Relaxed structures: Ti2CoAl3

In Ti2CoAl3, every Ti atom was replaced by Nb or Hf. Each began in the structure of Ti2CoAl3, and the atoms and the lattice relaxed within its symmetry.

Ti2CoAl3 (Cmmm), spin-polarized, relaxed in LDA (GPAW) (doubtful):
{"group": "Cmmm", "cell": {"a": 3.734, "b": 11.498, "c": 3.911}, "sites": [["Al", "2d", 0, 0, 0.5], ["Al", "4j", 0, 0.3379, 0.5], ["Co", "2b", 0, 0.5, 0], ["Ti", "4i", 0, 0.1571, 0]]}

Ti2CoAl3 (Cmmm), spin-polarized, relaxed in SOGGA11 (VASP):
{"group": "Cmmm", "cell": {"a": 3.877, "b": 11.857, "c": 4.026}, "sites": [["Al", "2d", 0, 0, 0.5], ["Al", "4j", 0, 0.3369, 0.5], ["Co", "2b", 0, 0.5, 0], ["Ti", "4i", 0, 0.1578, 0]]}

Ti2CoAl3 (Cmmm), spin-polarized, relaxed in r2SCAN (VASP) (doubtful):
{"group": "Cmmm", "cell": {"a": 3.812, "b": 11.819, "c": 3.957}, "sites": [["Al", "2d", 0, 0, 0.5], ["Al", "4j", 0, 0.3358, 0.5], ["Co", "2b", 0, 0.5, 0], ["Ti", "4i", 0, 0.1593, 0]]}

Nb2CoAl3 (Cmmm), spin-polarized, relaxed in LDA (GPAW):
{"group": "Cmmm", "cell": {"a": 3.741, "b": 11.892, "c": 3.918}, "sites": [["Al", "2d", 0, 0, 0.5], ["Al", "4j", 0, 0.3391, 0.5], ["Co", "2b", 0, 0.5, 0], ["Nb", "4i", 0, 0.1582, 0]]}

Nb2CoAl3 (Cmmm), spin-polarized, relaxed in SOGGA11 (VASP):
{"group": "Cmmm", "cell": {"a": 3.829, "b": 12.117, "c": 3.992}, "sites": [["Al", "2d", 0, 0, 0.5], ["Al", "4j", 0, 0.3379, 0.5], ["Co", "2b", 0, 0.5, 0], ["Nb", "4i", 0, 0.1596, 0]]}

Hf2CoAl3 (Cmmm), relaxed in LDA (GPAW):
{"group": "Cmmm", "cell": {"a": 3.822, "b": 11.937, "c": 4.148}, "sites": [["Al", "2d", 0, 0, 0.5], ["Al", "4j", 0, 0.3386, 0.5], ["Co", "2b", 0, 0.5, 0], ["Hf", "4i", 0, 0.1533, 0]]}

Hf2CoAl3 (Cmmm), relaxed in SOGGA11 (VASP):
{"group": "Cmmm", "cell": {"a": 3.935, "b": 12.277, "c": 4.279}, "sites": [["Al", "2d", 0, 0, 0.5], ["Al", "4j", 0, 0.3366, 0.5], ["Co", "2b", 0, 0.5, 0], ["Hf", "4i", 0, 0.1525, 0]]}

Hf2CoAl3 (Cmmm), relaxed in r2SCAN (VASP):
{"group": "Cmmm", "cell": {"a": 3.836, "b": 12.132, "c": 4.215}, "sites": [["Al", "2d", 0, 0, 0.5], ["Al", "4j", 0, 0.3366, 0.5], ["Co", "2b", 0, 0.5, 0], ["Hf", "4i", 0, 0.1523, 0]]}

Hf2CoAl3 (Cmmm), held on the lattice of Ti2CoAl3, relaxed in PBEsol (VASP):
{"group": "Cmmm", "cell": {"a": 3.788, "b": 11.61, "c": 3.937}, "sites": [["Al", "2d", 0, 0, 0.5], ["Al", "4j", 0, 0.3418, 0.5], ["Co", "2b", 0, 0.5, 0], ["Hf", "4i", 0, 0.1561, 0]]}

Hf2CoAl3 (Cmmm), held on the lattice of Ti2CoAl3, relaxed in LDA (GPAW):
{"group": "Cmmm", "cell": {"a": 3.734, "b": 11.498, "c": 3.911}, "sites": [["Al", "2d", 0, 0, 0.5], ["Al", "4j", 0, 0.3421, 0.5], ["Co", "2b", 0, 0.5, 0], ["Hf", "4i", 0, 0.1562, 0]]}

Hf2CoAl3 (Cmmm), held on the lattice of Ti2CoAl3, relaxed in SOGGA11 (VASP):
{"group": "Cmmm", "cell": {"a": 3.877, "b": 11.857, "c": 4.027}, "sites": [["Al", "2d", 0, 0, 0.5], ["Al", "4j", 0, 0.3406, 0.5], ["Co", "2b", 0, 0.5, 0], ["Hf", "4i", 0, 0.1552, 0]]}

Hf2CoAl3 (Cmmm), held on the lattice of Ti2CoAl3, relaxed in r2SCAN (VASP):
{"group": "Cmmm", "cell": {"a": 3.812, "b": 11.817, "c": 3.957}, "sites": [["Al", "2d", 0, 0, 0.5], ["Al", "4j", 0, 0.3413, 0.5], ["Co", "2b", 0, 0.5, 0], ["Hf", "4i", 0, 0.1552, 0]]}
